Relaxed structures: LaCuPCl

In LaCuPCl, every P atom was replaced by N, As or Sb. Each began in the structure of LaCuPCl, and the atoms and the lattice relaxed within its symmetry.

LaCuAsCl (R3m), held on the lattice of LaCuPCl, relaxed in PBE (VASP):
{"group": "R3m", "cell": {"a": 4.565, "c": 21.443}, "sites": [["As", "3a", 0, 0, 0.895], ["Cl", "3a", 0, 0, 0.0985], ["Cu", "3a", 0, 0, 0.9982], ["La", "3a", 0, 0, 0.5083]]}
